Relaxed structures: ScN

In ScN, one Sc atom in 16 was replaced by Al, Ga or Zr. All runs used one cell of 32 atoms, in which the atoms and the lattice relaxed.

Al substituting for Sc in ScN (Fm-3m), 1 in 16, relaxed in PBE (Quantum ESPRESSO):
{"group": "Im-3m", "cell": {"a": 8.98}, "sites": [["Al", "2a", 0, 0, 0], ["N", "8c", 0.25, 0.25, 0.25], ["N", "12d", 0, 0.25, 0.5], ["N", "12e", 0, 0, 0.2438], ["Sc", "6b", 0, 0, 0.5], ["Sc", "24h", 0, 0.2487, 0.2487]]}

Zr substituting for Sc in ScN (Fm-3m), 1 in 16, relaxed in PBE (Quantum ESPRESSO):
{"group": "Im-3m", "cell": {"a": 9.029}, "sites": [["N", "8c", 0.25, 0.25, 0.25], ["N", "12d", 0, 0.25, 0.5], ["N", "12e", 0, 0, 0.2482], ["Sc", "6b", 0, 0, 0.5], ["Sc", "24h", 0, 0.2512, 0.2512], ["Zr", "2a", 0, 0, 0]]}
